Relaxed structures: KInO2

In KInO2, every In atom was replaced by Al, Ga or Tl. Each began in the structure of KInO2, and the atoms and the lattice relaxed within its symmetry.

KInO2 (P-3m1), relaxed in PBEsol (VASP):
{"group": "P-3m1", "cell": {"a": 3.277, "c": 6.292}, "sites": [["In", "1b", 0, 0, 0.5], ["K", "1a", 0, 0, 0], ["O", "2d", "1/3", "2/3", 0.3136]]}

KInO2 (P-3m1), relaxed in PBEsol+D3 (SIESTA):
{"group": "P-3m1", "cell": {"a": 3.268, "c": 6.253}, "sites": [["In", "1b", 0, 0, 0.5], ["K", "1a", 0, 0, 0], ["O", "2d", "1/3", "2/3", 0.3102]]}

KAlO2 (P-3m1), relaxed in r2SCAN (VASP):
{"group": "P-3m1", "cell": {"a": 2.918, "c": 6.091}, "sites": [["Al", "1b", 0, 0, 0.5], ["K", "1a", 0, 0, 0], ["O", "2d", "1/3", "2/3", 0.3368]]}

KAlO2 (P-3m1), relaxed in PBEsol (VASP):
{"group": "P-3m1", "cell": {"a": 2.926, "c": 6.064}, "sites": [["Al", "1b", 0, 0, 0.5], ["K", "1a", 0, 0, 0], ["O", "2d", "1/3", "2/3", 0.3351]]}

KAlO2 (P-3m1), relaxed in PBEsol+D3 (SIESTA):
{"group": "P-3m1", "cell": {"a": 2.91, "c": 6.032}, "sites": [["Al", "1b", 0, 0, 0.5], ["K", "1a", 0, 0, 0], ["O", "2d", "1/3", "2/3", 0.3328]]}

KGaO2 (P-3m1), relaxed in PBEsol (VASP):
{"group": "P-3m1", "cell": {"a": 3.035, "c": 6.111}, "sites": [["Ga", "1b", 0, 0, 0.5], ["K", "1a", 0, 0, 0], ["O", "2d", "1/3", "2/3", 0.3275]]}

KGaO2 (P-3m1), relaxed in PBEsol+D3 (SIESTA):
{"group": "P-3m1", "cell": {"a": 3.017, "c": 6.066}, "sites": [["Ga", "1b", 0, 0, 0.5], ["K", "1a", 0, 0, 0], ["O", "2d", "1/3", "2/3", 0.3247]]}

KTlO2 (P-3m1), relaxed in PBEsol (VASP):
{"group": "P-3m1", "cell": {"a": 3.398, "c": 6.356}, "sites": [["K", "1a", 0, 0, 0], ["O", "2d", "1/3", "2/3", 0.3041], ["Tl", "1b", 0, 0, 0.5]]}

KTlO2 (P-3m1), relaxed in PBEsol+D3 (SIESTA):
{"group": "P-3m1", "cell": {"a": 3.385, "c": 6.31}, "sites": [["K", "1a", 0, 0, 0], ["O", "2d", "1/3", "2/3", 0.3001], ["Tl", "1b", 0, 0, 0.5]]}

KTlO2 (P-3m1), held on the lattice of KInO2, relaxed in r2SCAN (VASP):
{"group": "P-3m1", "cell": {"a": 3.281, "c": 6.322}, "sites": [["K", "1a", 0, 0, 0], ["O", "2d", "1/3", "2/3", 0.2986], ["Tl", "1b", 0, 0, 0.5]]}

KTlO2 (P-3m1), held on the lattice of KInO2, relaxed in PBEsol (VASP):
{"group": "P-3m1", "cell": {"a": 3.277, "c": 6.292}, "sites": [["K", "1a", 0, 0, 0], ["O", "2d", "1/3", "2/3", 0.2972], ["Tl", "1b", 0, 0, 0.5]]}

KTlO2 (P-3m1), held on the lattice of KInO2, relaxed in PBEsol+D3 (SIESTA):
{"group": "P-3m1", "cell": {"a": 3.268, "c": 6.252}, "sites": [["K", "1a", 0, 0, 0], ["O", "2d", "1/3", "2/3", 0.2936], ["Tl", "1b", 0, 0, 0.5]]}
